Relaxed structures: In2Ga3As3Sb2

One point defect at a time was put into In2Ga3As3Sb2: As vacancy (site 3 of 3); Sb-on-In antisite (next to 1 As and 3 Sb); Ga-on-Sb antisite (next to 3 Ga and 1 In). The perfect cell has 30 atoms. Its lattice was held, and the atoms relaxed.

In2Ga3As3Sb2 (Cm), relaxed in PBEsol (VASP):
{"group": "Cm", "cell": {"a": 7.359, "b": 4.249, "c": 17.625, "beta": 98.0}, "sites": [["As", "2a", 0.0467, 0.5, 0.6413], ["As", "2a", 0.1535, 0, 0.4599], ["As", "2a", 0.35, 0, 0.0488], ["Ga", "2a", 0.0938, 0.5, 0.7815], ["Ga", "2a", 0.2002, 0, 0.6014], ["Ga", "2a", 0.3072, 0.5, 0.4208], ["In", "2a", 0.3992, 0, 0.1981], ["In", "2a", 0.4988, 0.5, 0.9954], ["Sb", "2a", 0.2559, 0.5, 0.2683], ["Sb", "2a", 0.4448, 0.5, 0.8345]]}

A neutral As vacancy (site 3 of 3) in In2Ga3As3Sb2 (Cm), 30-atom cell, spin-polarized, relaxed in PBEsol (VASP):
29
Lattice="0 7.3592 0 6.3732 3.6796 0 -2.1244 -1.2265 -17.4538" pbc="T T T"
In 0.147 2.36 -17.33
In 4.093 2.363 -17.326
In 2.117 6.307 -17.33
As -0.004 4.902 -16.468
As 4.243 4.905 -16.468
In 2.12 1.224 -15.206
In 0.008 4.901 -13.811
In 4.248 4.916 -13.811
Sb 0.353 0.204 -12.926
Sb 2.131 3.261 -12.927
Sb 3.89 7.574 -12.927
Ga 0.041 0.024 -10.21
Ga 2.127 3.632 -10.211
Ga 4.209 7.385 -10.211
As -0.015 2.463 -9.469
As 4.268 2.464 -9.462
As 2.125 6.115 -9.469
Ga -0.013 2.462 -6.97
Ga 4.264 2.462 -6.957
Ga 2.125 6.117 -6.97
As 2.119 1.223 -6.233
As 0.009 4.9 -6.192
As 4.248 4.917 -6.192
Ga 2.132 1.231 -3.743
Ga -0.007 4.913 -3.707
Ga 4.251 4.897 -3.707
Sb 2.138 3.665 -2.752
Sb 4.243 7.378 -2.752
Sb -0.005 -0.003 -2.745

A neutral Sb-on-In antisite (next to 1 As and 3 Sb) in In2Ga3As3Sb2 (Cm), 30-atom cell, spin-polarized, relaxed in PBEsol (VASP):
30
Lattice="0 7.3592 0 6.3732 3.6796 0 -2.1244 -1.2265 -17.4538" pbc="T T T"
As 2.285 1.319 -16.824
As -2.009 1.283 -16.614
As 0.106 4.978 -16.614
Sb 1.999 1.154 -14.017
In 4.214 4.842 -14.003
In -0.073 4.907 -14.003
Sb 2.055 3.651 -12.743
Sb 4.189 7.313 -12.743
Sb -0.105 -0.061 -12.607
Ga 2.076 3.633 -10.071
Ga 4.184 7.341 -10.071
Ga -0.059 -0.034 -9.976
As -0.052 2.434 -9.403
As 4.186 2.417 -9.387
As 2.081 6.097 -9.403
Ga 4.227 2.44 -6.933
Ga -0.005 2.454 -6.934
Ga 2.123 6.127 -6.934
As 2.124 1.227 -6.255
As -0.007 4.91 -6.263
As 4.249 4.898 -6.263
Ga 2.151 1.242 -3.824
Ga 0.002 4.908 -3.821
Ga 4.251 4.907 -3.821
Sb 0.03 0.017 -2.959
Sb 2.124 3.694 -2.909
Sb 4.262 7.352 -2.909
In 0.161 0.093 -0.183
In 2.227 3.754 -0.115
In 4.364 7.411 -0.115

A neutral Ga-on-Sb antisite (next to 3 Ga and 1 In) in In2Ga3As3Sb2 (Cm), 30-atom cell, relaxed in PBEsol (VASP):
30
Lattice="0 7.3592 0 6.3732 3.6796 0 -2.1244 -1.2265 -17.4538" pbc="T T T"
As 2.147 1.24 -16.624
As -0.027 4.922 -16.624
As 4.249 4.875 -16.624
In 2.123 1.225 -14.022
In 0.012 4.907 -14.022
In 4.256 4.916 -14.022
Sb -0.003 -0.002 -12.765
Sb 2.137 3.678 -12.772
Sb 4.254 7.371 -12.772
Ga -0.002 -0.001 -10.09
Ga 2.122 3.679 -10.098
Ga 4.247 7.357 -10.098
As -0.002 2.454 -9.418
As 4.244 2.45 -9.418
As 2.125 6.13 -9.418
Ga 0.001 2.442 -6.931
Ga 4.258 2.458 -6.929
Ga 2.115 6.139 -6.931
As 2.127 1.228 -6.239
As 0.001 4.904 -6.245
As 4.247 4.908 -6.245
Ga 1.982 1.144 -3.764
Ga 4.386 4.824 -3.77
Ga -0.003 5.066 -3.77
Ga -0.006 -0.004 -2.863
Sb 2.122 3.68 -2.917
Sb 4.248 7.357 -2.917
In -0.001 -0.001 -0.243
In 2.124 3.68 -0.084
In 4.249 7.358 -0.084
